Relaxed structures: Sn2S3

Sheets with different numbers of layers were taken from layered Sn2S3, stacked as in the bulk. Each sheet stands free in vacuum, and its atoms and in-plane lattice relaxed.

Sn2S3 (P21/m), relaxed in r2SCAN+rVV10 (our DFT code):
{"group": "P2_1/m", "cell": {"a": 7.646, "b": 3.757, "c": 8.509, "beta": 98.16}, "sites": [["S", "2e", 0.115, 0.75, 0.8987], ["S", "2e", 0.2029, 0.25, 0.5599], ["S", "2e", 0.4435, 0.25, 0.1703], ["Sn", "2e", 0.1164, 0.75, 0.3408], ["Sn", "2e", 0.3285, 0.25, 0.8681]]}

Sn2S3 (P21/m), relaxed in rVV10 (our DFT code):
{"group": "P2_1/m", "cell": {"a": 7.533, "b": 3.855, "c": 8.633, "beta": 96.41}, "sites": [["S", "2e", 0.1054, 0.75, 0.8982], ["S", "2e", 0.212, 0.25, 0.557], ["S", "2e", 0.4346, 0.25, 0.1695], ["Sn", "2e", 0.1277, 0.75, 0.3423], ["Sn", "2e", 0.3261, 0.25, 0.8661]]}

Sn2S3 (P21/m), relaxed in BEEF-vdW (VASP):
{"group": "P2_1/m", "cell": {"a": 8.031, "b": 3.812, "c": 8.686, "beta": 99.3}, "sites": [["S", "2e", 0.1228, 0.75, 0.905], ["S", "2e", 0.1966, 0.25, 0.5629], ["S", "2e", 0.4551, 0.25, 0.1708], ["Sn", "2e", 0.1108, 0.75, 0.3449], ["Sn", "2e", 0.3276, 0.25, 0.8743]]}

A sheet of Sn2S3 (P21/m), 1 layer, relaxed in r2SCAN+rVV10 (our DFT code):
10
Lattice="10.5859 0 0 0 3.6977 0 0 0 16.5022" pbc="T T F"
S 0.143 0.924 6.35
Sn 2.684 2.773 6.577
S 7.476 2.773 6.953
S 4.358 0.924 7.513
Sn 9.859 2.773 7.848
Sn 6.819 0.924 8.654
S 1.734 2.773 8.989
S 9.202 0.924 9.549
Sn 3.409 0.924 9.925
S 5.949 2.773 10.153

A sheet of Sn2S3 (P21/m), 1 layer, relaxed in rVV10 (our DFT code):
10
Lattice="10.7949 0 0 0 3.7783 0 0 0 16.5022" pbc="T T F"
S 0.151 0.945 6.314
Sn 2.717 2.834 6.582
S 7.624 2.834 6.931
S 4.449 0.945 7.45
Sn 10.05 2.834 7.835
Sn 6.958 0.945 8.667
S 1.763 2.834 9.052
S 9.384 0.945 9.571
Sn 3.495 0.945 9.92
S 6.062 2.834 10.189

A sheet of Sn2S3 (P21/m), 1 layer, relaxed in BEEF-vdW (VASP):
10
Lattice="10.8478 0 0 0 3.7626 0 0 0 16.5022" pbc="T T F"
S 0.112 0.941 6.309
Sn 2.785 2.822 6.574
S 7.649 2.822 6.956
S 4.468 0.941 7.495
Sn 10.078 2.822 7.804
Sn 7.013 0.941 8.698
S 1.775 2.822 9.007
S 9.442 0.941 9.546
Sn 3.458 0.941 9.928
S 6.131 2.822 10.193

A sheet of Sn2S3 (P21/m), 2 layers, relaxed in r2SCAN+rVV10 (our DFT code):
20
Lattice="10.6037 0 0 0 3.7264 0 0 0 22.4867" pbc="T T F"
S 0.281 0.932 6.325
Sn 2.782 2.795 6.536
S 7.682 2.795 6.799
S 4.461 0.932 7.382
Sn 10.032 2.795 7.814
Sn 6.929 0.932 8.441
S 1.848 2.795 8.983
S 9.288 0.932 9.49
Sn 3.555 0.932 9.885
S 6.099 2.795 9.932
S 6.105 0.932 12.554
Sn 8.65 2.795 12.602
S 2.917 2.795 12.996
S 10.356 0.932 13.504
Sn 5.276 2.795 14.046
Sn 2.173 0.932 14.673
S 7.744 2.795 15.104
S 4.523 0.932 15.688
Sn 9.423 0.932 15.951
S 1.32 2.795 16.161

A sheet of Sn2S3 (P21/m), 2 layers, relaxed in rVV10 (our DFT code):
20
Lattice="10.8082 0 0 0 3.8222 0 0 0 22.4867" pbc="T T F"
S 0.24 0.956 6.392
Sn 2.756 2.867 6.646
S 7.786 2.867 6.842
S 4.473 0.956 7.413
Sn 10.169 2.867 7.896
Sn 6.983 0.956 8.498
S 1.806 2.867 9.156
S 9.387 0.956 9.603
Sn 3.549 0.956 10.02
S 6.154 2.867 10.023
S 6.286 0.956 12.463
Sn 8.891 2.867 12.466
S 3.053 2.867 12.884
S 10.635 0.956 13.331
Sn 5.457 2.867 13.988
Sn 2.271 0.956 14.591
S 7.967 2.867 15.073
S 4.654 0.956 15.645
Sn 9.685 0.956 15.84
S 1.392 2.867 16.094

A sheet of Sn2S3 (P21/m), 2 layers, relaxed in BEEF-vdW (VASP):
20
Lattice="10.844 0 0 0 3.7864 0 0 0 22.4867" pbc="T T F"
S 0.298 0.947 6.129
Sn 2.921 2.84 6.387
S 7.873 2.84 6.664
S 4.611 0.947 7.245
Sn 10.275 2.84 7.62
Sn 7.153 0.947 8.358
S 1.926 2.84 8.846
S 9.558 0.947 9.338
Sn 3.639 0.947 9.75
S 6.309 2.84 9.858
S 6.172 0.947 12.629
Sn 8.842 2.84 12.737
S 2.923 2.84 13.148
S 10.556 0.947 13.641
Sn 5.329 2.84 14.129
Sn 2.207 0.947 14.867
S 7.87 2.84 15.242
S 4.608 0.947 15.823
Sn 9.56 0.947 16.1
S 1.339 2.84 16.358
